Relaxed structures: IrPtAg2Al4

A uniaxial stress strained IrPtAg2Al4 along [100]. Positive strain is tensile. The atoms and the rest of the lattice relaxed, so that the only stress is the imposed one.

IrPtAg2Al4 (P4mm), relaxed in r2SCAN (our DFT code):
{"group": "P4mm", "cell": {"a": 2.91, "c": 14.286}, "sites": [["Ag", "1b", 0.5, 0.5, 0.4902], ["Ag", "1b", 0.5, 0.5, 0.7581], ["Al", "1a", 0, 0, 0.1305], ["Al", "1a", 0, 0, 0.3512], ["Al", "1a", 0, 0, 0.6237], ["Al", "1a", 0, 0, 0.894], ["Ir", "1b", 0.5, 0.5, 0.2421], ["Pt", "1b", 0.5, 0.5, 0.0103]]}

IrPtAg2Al4 (P4mm), relaxed in MS-PBEl (VASP):
{"group": "P4mm", "cell": {"a": 2.918, "c": 14.156}, "sites": [["Ag", "1b", 0.5, 0.5, 0.491], ["Ag", "1b", 0.5, 0.5, 0.7573], ["Al", "1a", 0, 0, 0.1299], ["Al", "1a", 0, 0, 0.3528], ["Al", "1a", 0, 0, 0.6237], ["Al", "1a", 0, 0, 0.893], ["Ir", "1b", 0.5, 0.5, 0.2426], ["Pt", "1b", 0.5, 0.5, 0.0097]]}

IrPtAg2Al4 (P4mm), relaxed in r2SCAN+SOC (our DFT code):
{"group": "P4mm", "cell": {"a": 2.906, "c": 14.309}, "sites": [["Ag", "1b", 0.5, 0.5, 0.4902], ["Ag", "1b", 0.5, 0.5, 0.7581], ["Al", "1a", 0, 0, 0.1303], ["Al", "1a", 0, 0, 0.3512], ["Al", "1a", 0, 0, 0.6238], ["Al", "1a", 0, 0, 0.894], ["Ir", "1b", 0.5, 0.5, 0.242], ["Pt", "1b", 0.5, 0.5, 0.0105]]}

IrPtAg2Al4 (P4mm), -1.5% uniaxial strain along [100], relaxed in r2SCAN (our DFT code):
{"group": "Pmm2", "cell": {"a": 2.867, "b": 2.922, "c": 14.39}, "sites": [["Ag", "1d", 0.5, 0.5, 0.49], ["Ag", "1d", 0.5, 0.5, 0.7582], ["Al", "1a", 0, 0, 0.1306], ["Al", "1a", 0, 0, 0.3512], ["Al", "1a", 0, 0, 0.6238], ["Al", "1a", 0, 0, 0.8938], ["Ir", "1d", 0.5, 0.5, 0.242], ["Pt", "1d", 0.5, 0.5, 0.0105]]}

IrPtAg2Al4 (P4mm), -1.5% uniaxial strain along [100], relaxed in PBEsol (our DFT code):
{"group": "Pmm2", "cell": {"a": 2.86, "b": 2.919, "c": 14.285}, "sites": [["Ag", "1d", 0.5, 0.5, 0.4906], ["Ag", "1d", 0.5, 0.5, 0.7574], ["Al", "1a", 0, 0, 0.1306], ["Al", "1a", 0, 0, 0.3532], ["Al", "1a", 0, 0, 0.6237], ["Al", "1a", 0, 0, 0.8919], ["Ir", "1d", 0.5, 0.5, 0.2428], ["Pt", "1d", 0.5, 0.5, 0.0098]]}

IrPtAg2Al4 (P4mm), -1.5% uniaxial strain along [100], relaxed in MS-PBEl (VASP):
{"group": "Pmm2", "cell": {"a": 2.874, "b": 2.933, "c": 14.241}, "sites": [["Ag", "1d", 0.5, 0.5, 0.4909], ["Ag", "1d", 0.5, 0.5, 0.7574], ["Al", "1a", 0, 0, 0.1301], ["Al", "1a", 0, 0, 0.3527], ["Al", "1a", 0, 0, 0.6238], ["Al", "1a", 0, 0, 0.8928], ["Ir", "1d", 0.5, 0.5, 0.2424], ["Pt", "1d", 0.5, 0.5, 0.0098]]}

IrPtAg2Al4 (P4mm), -1.5% uniaxial strain along [100], relaxed in r2SCAN+SOC (our DFT code):
{"group": "Pmm2", "cell": {"a": 2.863, "b": 2.914, "c": 14.436}, "sites": [["Ag", "1d", 0.5, 0.5, 0.4899], ["Ag", "1d", 0.5, 0.5, 0.7583], ["Al", "1a", 0, 0, 0.1305], ["Al", "1a", 0, 0, 0.3511], ["Al", "1a", 0, 0, 0.6239], ["Al", "1a", 0, 0, 0.8939], ["Ir", "1d", 0.5, 0.5, 0.2418], ["Pt", "1d", 0.5, 0.5, 0.0106]]}

IrPtAg2Al4 (P4mm), -1.5% uniaxial strain along [100], relaxed in HSE06 (our DFT code):
{"group": "Pmm2", "cell": {"a": 2.866, "b": 2.902, "c": 14.548}, "sites": [["Ag", "1d", 0.5, 0.5, 0.4898], ["Ag", "1d", 0.5, 0.5, 0.7592], ["Al", "1a", 0, 0, 0.1308], ["Al", "1a", 0, 0, 0.3488], ["Al", "1a", 0, 0, 0.6247], ["Al", "1a", 0, 0, 0.8949], ["Ir", "1d", 0.5, 0.5, 0.2408], ["Pt", "1d", 0.5, 0.5, 0.011]]}

IrPtAg2Al4 (P4mm), +1.5% uniaxial strain along [100], relaxed in r2SCAN (our DFT code):
{"group": "Pmm2", "cell": {"a": 2.898, "b": 2.954, "c": 14.19}, "sites": [["Ag", "1d", 0.5, 0.5, 0.242], ["Ag", "1d", 0.5, 0.5, 0.5097], ["Al", "1a", 0, 0, 0.1056], ["Al", "1a", 0, 0, 0.3763], ["Al", "1a", 0, 0, 0.6489], ["Al", "1a", 0, 0, 0.8699], ["Ir", "1d", 0.5, 0.5, 0.7579], ["Pt", "1d", 0.5, 0.5, 0.9897]]}

IrPtAg2Al4 (P4mm), +1.5% uniaxial strain along [100], relaxed in PBEsol (our DFT code):
{"group": "Pmm2", "cell": {"a": 2.894, "b": 2.947, "c": 14.07}, "sites": [["Ag", "1d", 0.5, 0.5, 0.2429], ["Ag", "1d", 0.5, 0.5, 0.5091], ["Al", "1a", 0, 0, 0.1076], ["Al", "1a", 0, 0, 0.3765], ["Al", "1a", 0, 0, 0.6466], ["Al", "1a", 0, 0, 0.8699], ["Ir", "1d", 0.5, 0.5, 0.757], ["Pt", "1d", 0.5, 0.5, 0.9904]]}

IrPtAg2Al4 (P4mm), +1.5% uniaxial strain along [100], relaxed in MS-PBEl (VASP):
{"group": "Pmm2", "cell": {"a": 2.923, "b": 2.962, "c": 13.922}, "sites": [["Ag", "1d", 0.5, 0.5, 0.2434], ["Ag", "1d", 0.5, 0.5, 0.5089], ["Al", "1a", 0, 0, 0.1068], ["Al", "1a", 0, 0, 0.3765], ["Al", "1a", 0, 0, 0.6464], ["Al", "1a", 0, 0, 0.8706], ["Ir", "1d", 0.5, 0.5, 0.7567], ["Pt", "1d", 0.5, 0.5, 0.9907]]}

IrPtAg2Al4 (P4mm), +1.5% uniaxial strain along [100], relaxed in r2SCAN+SOC (our DFT code):
{"group": "Pmm2", "cell": {"a": 2.895, "b": 2.95, "c": 14.205}, "sites": [["Ag", "1d", 0.5, 0.5, 0.242], ["Ag", "1d", 0.5, 0.5, 0.5097], ["Al", "1a", 0, 0, 0.1055], ["Al", "1a", 0, 0, 0.3762], ["Al", "1a", 0, 0, 0.6488], ["Al", "1a", 0, 0, 0.8701], ["Ir", "1d", 0.5, 0.5, 0.7581], ["Pt", "1d", 0.5, 0.5, 0.9895]]}

IrPtAg2Al4 (P4mm), +1.5% uniaxial strain along [100], relaxed in HSE06 (our DFT code):
{"group": "Pmm2", "cell": {"a": 2.911, "b": 2.953, "c": 14.211}, "sites": [["Ag", "1d", 0.5, 0.5, 0.2408], ["Ag", "1d", 0.5, 0.5, 0.5103], ["Al", "1a", 0, 0, 0.1035], ["Al", "1a", 0, 0, 0.3759], ["Al", "1a", 0, 0, 0.6511], ["Al", "1a", 0, 0, 0.8703], ["Ir", "1d", 0.5, 0.5, 0.7588], ["Pt", "1d", 0.5, 0.5, 0.9892]]}

IrPtAg2Al4 (P4mm), +3% uniaxial strain along [100], relaxed in r2SCAN (our DFT code):
{"group": "Pmm2", "cell": {"a": 2.912, "b": 2.998, "c": 13.895}, "sites": [["Ag", "1d", 0.5, 0.5, 0.2429], ["Ag", "1d", 0.5, 0.5, 0.5094], ["Al", "1a", 0, 0, 0.1054], ["Al", "1a", 0, 0, 0.3766], ["Al", "1a", 0, 0, 0.6479], ["Al", "1a", 0, 0, 0.8704], ["Ir", "1d", 0.5, 0.5, 0.757], ["Pt", "1d", 0.5, 0.5, 0.9903]]}

IrPtAg2Al4 (P4mm), +3% uniaxial strain along [100], relaxed in PBEsol (our DFT code):
{"group": "Pmm2", "cell": {"a": 2.905, "b": 2.99, "c": 13.807}, "sites": [["Ag", "1d", 0.5, 0.5, 0.2435], ["Ag", "1d", 0.5, 0.5, 0.5089], ["Al", "1a", 0, 0, 0.1074], ["Al", "1a", 0, 0, 0.3766], ["Al", "1a", 0, 0, 0.646], ["Al", "1a", 0, 0, 0.8704], ["Ir", "1d", 0.5, 0.5, 0.7563], ["Pt", "1d", 0.5, 0.5, 0.9909]]}

IrPtAg2Al4 (P4mm), +3% uniaxial strain along [100], relaxed in MS-PBEl (VASP):
{"group": "Pmm2", "cell": {"a": 2.929, "b": 3.006, "c": 13.691}, "sites": [["Ag", "1d", 0.5, 0.5, 0.244], ["Ag", "1d", 0.5, 0.5, 0.5086], ["Al", "1a", 0, 0, 0.1067], ["Al", "1a", 0, 0, 0.3766], ["Al", "1a", 0, 0, 0.6457], ["Al", "1a", 0, 0, 0.871], ["Ir", "1d", 0.5, 0.5, 0.7562], ["Pt", "1d", 0.5, 0.5, 0.9912]]}

IrPtAg2Al4 (P4mm), +3% uniaxial strain along [100], relaxed in r2SCAN+SOC (our DFT code):
{"group": "Pmm2", "cell": {"a": 2.907, "b": 2.994, "c": 13.934}, "sites": [["Ag", "1d", 0.5, 0.5, 0.2428], ["Ag", "1d", 0.5, 0.5, 0.5095], ["Al", "1a", 0, 0, 0.1053], ["Al", "1a", 0, 0, 0.3765], ["Al", "1a", 0, 0, 0.648], ["Al", "1a", 0, 0, 0.8706], ["Ir", "1d", 0.5, 0.5, 0.7573], ["Pt", "1d", 0.5, 0.5, 0.99]]}

IrPtAg2Al4 (P4mm), +3% uniaxial strain along [100], relaxed in HSE06 (our DFT code):
{"group": "Pmm2", "cell": {"a": 2.91, "b": 2.997, "c": 14.055}, "sites": [["Ag", "1d", 0.5, 0.5, 0.241], ["Ag", "1d", 0.5, 0.5, 0.5103], ["Al", "1a", 0, 0, 0.1026], ["Al", "1a", 0, 0, 0.3763], ["Al", "1a", 0, 0, 0.6511], ["Al", "1a", 0, 0, 0.8709], ["Ir", "1d", 0.5, 0.5, 0.7584], ["Pt", "1d", 0.5, 0.5, 0.9894]]}

IrPtAg2Al4 (P4mm), +3% uniaxial strain along [100], other dimensions held, relaxed in r2SCAN (our DFT code):
{"group": "Pmm2", "cell": {"a": 2.911, "b": 2.998, "c": 14.287}, "sites": [["Ag", "1d", 0.5, 0.5, 0.2408], ["Ag", "1d", 0.5, 0.5, 0.5107], ["Al", "1a", 0, 0, 0.1028], ["Al", "1a", 0, 0, 0.3762], ["Al", "1a", 0, 0, 0.6513], ["Al", "1a", 0, 0, 0.8704], ["Ir", "1d", 0.5, 0.5, 0.7593], ["Pt", "1d", 0.5, 0.5, 0.9885]]}

IrPtAg2Al4 (P4mm), +3% uniaxial strain along [100], other dimensions held, relaxed in PBEsol (our DFT code):
{"group": "Pmm2", "cell": {"a": 2.903, "b": 2.99, "c": 14.198}, "sites": [["Ag", "1d", 0.5, 0.5, 0.2416], ["Ag", "1d", 0.5, 0.5, 0.5103], ["Al", "1a", 0, 0, 0.1049], ["Al", "1a", 0, 0, 0.3764], ["Al", "1a", 0, 0, 0.6491], ["Al", "1a", 0, 0, 0.8702], ["Ir", "1d", 0.5, 0.5, 0.7583], ["Pt", "1d", 0.5, 0.5, 0.9891]]}

IrPtAg2Al4 (P4mm), +3% uniaxial strain along [100], other dimensions held, relaxed in MS-PBEl (VASP):
{"group": "Pmm2", "cell": {"a": 2.918, "b": 3.006, "c": 14.156}, "sites": [["Ag", "1d", 0.5, 0.5, 0.2417], ["Ag", "1d", 0.5, 0.5, 0.51], ["Al", "1a", 0, 0, 0.1038], ["Al", "1a", 0, 0, 0.3763], ["Al", "1a", 0, 0, 0.6495], ["Al", "1a", 0, 0, 0.8708], ["Ir", "1d", 0.5, 0.5, 0.7586], ["Pt", "1d", 0.5, 0.5, 0.9892]]}

IrPtAg2Al4 (P4mm), +3% uniaxial strain along [100], other dimensions held, relaxed in r2SCAN+SOC (our DFT code):
{"group": "Pmm2", "cell": {"a": 2.906, "b": 2.994, "c": 14.308}, "sites": [["Ag", "1d", 0.5, 0.5, 0.2408], ["Ag", "1d", 0.5, 0.5, 0.5108], ["Al", "1a", 0, 0, 0.1028], ["Al", "1a", 0, 0, 0.3761], ["Al", "1a", 0, 0, 0.6513], ["Al", "1a", 0, 0, 0.8706], ["Ir", "1d", 0.5, 0.5, 0.7595], ["Pt", "1d", 0.5, 0.5, 0.9882]]}

IrPtAg2Al4 (P4mm), +3% uniaxial strain along [100], other dimensions held, relaxed in HSE06 (our DFT code):
{"group": "Pmm2", "cell": {"a": 2.909, "b": 2.997, "c": 14.362}, "sites": [["Ag", "1d", 0.5, 0.5, 0.2392], ["Ag", "1d", 0.5, 0.5, 0.5116], ["Al", "1a", 0, 0, 0.1006], ["Al", "1a", 0, 0, 0.3759], ["Al", "1a", 0, 0, 0.6537], ["Al", "1a", 0, 0, 0.8708], ["Ir", "1d", 0.5, 0.5, 0.7603], ["Pt", "1d", 0.5, 0.5, 0.9878]]}
